Ti8N3O2 (C2/m)

The starting structure is a calculated one from the Alexandria database (agm005598061).

Quantum ESPRESSO relaxed the cell in PBEsol, with GBRV 1.5 ultrasoft PBEsol pseudopotentials, cutoffs of 40 Ry for the orbitals and 320 Ry for the density, and Gaussian smearing of 0.1 eV. A copy was also relaxed with the machine-learned potential MACE-MPA-0.

Computing times, on virtual CPUs of a shared Intel Xeon server
Method | k-points | One run
PBEsol (Quantum ESPRESSO) | 6×6×7 | 3.5 min on 8 CPUs
r2SCAN (VASP) | 6×6×7 | not given
MACE-MPA-0 | n/a | under 1 s on 1 CPU
PBEsol+DMFT (w2dynamics) | 8×8×8 | not given
One run is the wall time to compute the 13-atom cell from scratch, at fixed geometry with those k-points, plus any analysis of its bands, orbitals and charges, which differs between methods. DMFT's k-points and times are for primitive cells, which can have fewer atoms, and one run covers its bands and all the iterations of its loop.

The density of states is a broadened average over interpolated bands, and can be 20% or more from the value at the Fermi level itself.

Property | PBEsol | MACE-MPA-0
Formation energy (eV/atom) | −1.820 | −1.697
Volume per atom (Å³) | 11.24 | 11.50
Bulk modulus (GPa) | n/a | 174
Density of states within 0.4 eV of E_F (states/eV per atom) | 0.65 | n/a

It has no band gap in PBEsol, and the states at the Fermi level are mainly Ti d. Dynamical mean-field theory (PBEsol+DMFT in w2dynamics; U = 4.6 eV and J = 0.57 eV on Ti d; a static U of 6 eV on N p and 8 eV on O p) describes the paramagnet at 600 K. Such results depend on U and J, and some true Mott insulators stay metals. The paramagnet is a Fermi liquid. It has a mass enhancement of 1.2 and no large unscreened d moment.

At 0 K, MACE-MPA-0 finds no imaginary vibration in a supercell of 26 atoms.

The crystal is monoclinic (C2/m). Its primitive cell in extended XYZ format, in Å:
13
Lattice="5.1445 -2.9443 0.0115 5.1445 2.9443 0.0115 -1.8261 0 4.8195" pbc="T T T"
N 0 0 0
N 4.231 -1.486 2.421
N 4.231 1.486 2.421
O 1.649 0 2.426
O 6.814 0 2.417
Ti -0.128 0 3.631
Ti 8.591 0 1.211
Ti 3.392 0 1.282
Ti 5.071 0 3.561
Ti 5.922 -1.484 1.228
Ti 2.54 1.484 3.615
Ti 2.54 -1.484 3.615
Ti 5.922 1.484 1.228